Relaxed structures: VGeSi

Biaxial strain was applied to VGeSi in the (010) plane. Positive strain is tensile. Indices refer to the conventional cell of the ordered crystal (F222). The atoms and the rest of the lattice relaxed, so that the only stress is the imposed one.

VGeSi (F222), +0.8% biaxial strain in the (010) plane, relaxed in PBE:
{"group": "F222", "cell": {"a": 4.722, "b": 8.237, "c": 8.614}, "sites": [["Ge", "8f", 0, 0.1631, 0], ["Si", "8i", 0.25, 0.0871, 0.25], ["V", "4b", 0, 0, 0.5], ["V", "4d", 0.25, 0.25, 0.75]]}

VGeSi (F222), +1.6% biaxial strain in the (010) plane, relaxed in PBE:
{"group": "F222", "cell": {"a": 4.76, "b": 8.198, "c": 8.682}, "sites": [["Ge", "8f", 0, 0.1637, 0], ["Si", "8i", 0.25, 0.0864, 0.25], ["V", "4b", 0, 0, 0.5], ["V", "4d", 0.25, 0.25, 0.75]]}

VGeSi (F222), +2.4% biaxial strain in the (010) plane, relaxed in PBE:
{"group": "F222", "cell": {"a": 4.797, "b": 8.16, "c": 8.751}, "sites": [["Ge", "8f", 0, 0.1642, 0], ["Si", "8i", 0.25, 0.0859, 0.25], ["V", "4b", 0, 0, 0.5], ["V", "4d", 0.25, 0.25, 0.75]]}

VGeSi (F222), +2.4% biaxial strain in the (010) plane, other dimensions held, relaxed in PBE:
{"group": "F222", "cell": {"a": 4.797, "b": 8.279, "c": 8.751}, "sites": [["Ge", "8f", 0, 0.1634, 0], ["Si", "8i", 0.25, 0.0868, 0.25], ["V", "4b", 0, 0, 0.5], ["V", "4d", 0.25, 0.25, 0.75]]}
